Crystal record: La2Ir3CuZn4 (P-4m2)

This crystal was built from La2Ir3CuAl4 (P-4m2) by replacing Al by Zn.

The DFT code relaxed the cell in r2SCAN, with the DFT code's soft PAW datasets, plane waves to 500 eV, Gaussian smearing of 0.1 eV. A copy was also relaxed with PBEsol and the machine-learned potential PET-OMat-S.

Computing times, on virtual CPUs of a shared AMD EPYC server
Method | k-points | One run
r2SCAN | 7×7×3 | 42 s on 1 CPU
PBEsol | 7×7×3 | 35 s on 1 CPU
r2SCAN+D3(BJ)+SOC | 7×7×3 | 4.6 min on 8 CPUs
PET-OMat-S | n/a | under 1 s on 1 CPU
One run is the wall time to compute the 10-atom cell from scratch, at fixed geometry with those k-points, plus any analysis of its bands, orbitals and charges, which differs between methods.

r2SCAN: This metal's shear constants change too much with the k-mesh or smearing to give. The density of states is a broadened average over interpolated bands, and can be 20% or more from the value at the Fermi level itself.

Formation energy (eV/atom): r2SCAN gives −0.458, PBEsol gives −0.356, PET-OMat-S gives −0.417
Volume per atom (Å³): r2SCAN gives 18.39, PBEsol gives 17.94, PET-OMat-S gives 18.85
Bulk modulus (GPa): r2SCAN gives 120, PBEsol gives 123, PET-OMat-S gives 107
Density of states at E_F (states/eV per atom): r2SCAN gives 0.37, PBEsol gives 0.38
Shear modulus (GPa): PBEsol gives 29, PET-OMat-S gives 23
Debye temperature from elasticity (K): PBEsol gives 208, PET-OMat-S gives 187

It has no band gap in r2SCAN. With 10×10×4 k-points in place of 7×7×3, r2SCAN gives a density of states at E_F of 0.40 states/eV per atom.

At 0 K, PBEsol finds no imaginary vibration at the zone centre.

data_La2Ir3CuZn4
_symmetry_space_group_name_H-M 'P-4m2'
_symmetry_Int_Tables_number 115
_cell_length_a 4.072
_cell_length_b 4.072
_cell_length_c 11.09
_cell_angle_alpha 90
_cell_angle_beta 90
_cell_angle_gamma 90
loop_
_atom_site_label
_atom_site_fract_x
_atom_site_fract_y
_atom_site_fract_z
Zn1 0.5 0.5 0.5
Zn2 0 0 0.5
Zn3 0.5 0 0.128
Cu1 0.5 0.5 0
La1 0 0.5 0.2553
Ir1 0 0 0
Ir2 0.5 0 0.3568